Crystal record: In2Al4Se5S (Cm)

This crystal was modelled from GaAl2Te3 (C2/m) by replacing Ga by In, then replacing Te by S, then replacing 83.3% of the S by Se in an ordered pattern.

How was it computed?
The geometry is from r2SCAN+D3(BJ) (our DFT code, 500 eV cutoff) under symmetry constraints. Values from the hybrid HSE06+D3(BJ) (our DFT code) follow a separate relaxation.

Computing times, on virtual CPUs of a shared AMD EPYC server
Method | k-points | One run
r2SCAN+D3(BJ) (our DFT code) | 7×7×3 | 3.2 min on 1 CPU
TASK (GPAW) | 7×7×3 | not given
HSE06+D3(BJ) (our DFT code) | 4×4×2 | 1.9 min on 2 CPUs
One run is the wall time to compute the 12-atom cell from scratch, at fixed geometry with those k-points, plus any analysis of its bands, orbitals and charges, which differs between methods. Semilocal runs correct the energies, forces and stresses of HSE06+D3(BJ) (our DFT code) for a coarse k-mesh, and a single run's time leaves them out.

The formation energy's elemental references include the S8 molecule. HSE06+D3(BJ) (our DFT code): In tests on layered crystals, this functional made a layer's own lattice about 1% too small, and put the layers about 3% too close. The HSE06+D3(BJ) k-mesh is coarse, which can put its gap about 0.05 eV off.

What does the calculation predict?
Property | Method and value
Band gap (eV) | r2SCAN+D3(BJ) gives 1.87, HSE06+D3(BJ) gives 2.07
Formation energy (eV/atom) | r2SCAN+D3(BJ) gives −0.774, HSE06+D3(BJ) gives −0.732
Volume per atom (Å³) | r2SCAN+D3(BJ) gives 26.15, HSE06+D3(BJ) gives 24.76
Bulk modulus (GPa) | HSE06+D3(BJ) gives 31

In r2SCAN+D3(BJ) the gap is indirect. rVV10 in our DFT code disagrees on the band gap, giving 1.14 eV. Local-orbital LDA in the program GPAW disagrees on the band gap, giving 1.29 eV.

What is known of its stability?
At 0 K, r2SCAN+D3(BJ) finds no imaginary vibration at the zone centre. Its r2SCAN+D3(BJ) energy of mixing from InAl2S3 and InAl2Se3 in the C2/m structure is −3 meV/atom.

Where are the atoms?
The crystal is monoclinic (Cm). Its primitive cell in POSCAR format:
In2Al4Se5S
1.0
0 -3.7724 0
-8.6597 1.8862 -0.174
2.6919 0 -9.5504
Al In Se S
4 2 5 1
Direct
0.8756 0.7512 0.5727
0.1252 0.2505 0.4219
0.567 0.134 0.0899
0.4282 0.8563 0.9217
0.7502 0.5003 0.6783
0.2507 0.5014 0.3164
0.8421 0.6842 0.9434
0.1503 0.3006 0.0558
0.8595 0.7189 0.3254
0.1414 0.2829 0.6684
0.4554 0.9107 0.6829
0.5545 0.109 0.3232